Crystal record: Cu4Sn3SiP8 (C2)

Cu4Sn3SiP8 was built from ZnSnP2 (I-42d) by replacing 25% of the Sn by Si in an ordered pattern, then replacing Zn by Cu.

How was it computed?
The geometry is from r2SCAN (VASP, 500 eV cutoff) under symmetry constraints. Single-point runs followed with the hybrid HSE06 (VASP). Values from the machine-learned potential PET-MAD-S 1.6 follow a separate relaxation.

Computing times, on virtual CPUs of a shared Intel Xeon server
Method | k-points | One run
r2SCAN (VASP) | 5×5×4 | not given
r2SCAN (GPAW) | 5×5×4 | 19 min on 8 CPUs
TASK (VASP) | 5×5×4 | not given
HSE06 (VASP) | 6×6×4 | not given
PET-MAD-S 1.6 | n/a | under 1 s on 1 CPU
One run is the wall time to compute the 16-atom cell from scratch, at fixed geometry with those k-points, plus any analysis of its bands, orbitals and charges, which differs between methods. HSE06 (VASP) takes its exact exchange from every second k-point along each axis.

The formation energy's elemental references include orthorhombic P. HSE06 tends to make a metal's bands too wide and its moments too large, so a GGA is often nearer to measurement. The density of states is a broadened average over interpolated bands, and can be 20% or more from the value at the Fermi level itself.

Where are the atoms?
The crystal is monoclinic (C2). Its primitive cell in POSCAR format:
Cu4Sn3SiP8
1.0
6.6675 -0.0192 -0.0132
2.2182 -6.2877 0.0132
0.0161 0.0227 -7.6895
P Cu Si Sn
8 4 1 3
Direct
0.358 0.3648 0.2698
0.9003 0.8565 0.7727
0.3497 0.9027 0.0233
0.866 0.4022 0.4991
0.8648 0.858 0.2302
0.3565 0.4003 0.7273
0.4027 0.8497 0.4767
0.9022 0.366 0.0009
0.5049 0.0049 0.25
0.9976 0.4976 0.75
0.9932 0.0053 0.0092
0.5053 0.4932 0.4908
0.9965 0.4965 0.25
0.5018 0.0018 0.75
0.4981 0.5022 0.0057
0.0022 0.9981 0.4943

What does the calculation predict?
Property | r2SCAN | HSE06 | PET-MAD-S 1.6
Formation energy (eV/atom) | −0.071 | n/a | −0.055
Volume per atom (Å³) | 20.13 | n/a | 20.15
Bulk modulus (GPa) | n/a | n/a | 79
Density of states within 0.4 eV of E_F (states/eV per atom) | 0.44 | 0.37 | n/a

It has no band gap in r2SCAN, and the states at the Fermi level are mainly P p and Cu d. It has none in HSE06 either.

What is known of its stability?
At 0 K, PET-MAD-S 1.6 finds no imaginary vibration in a supercell of 64 atoms.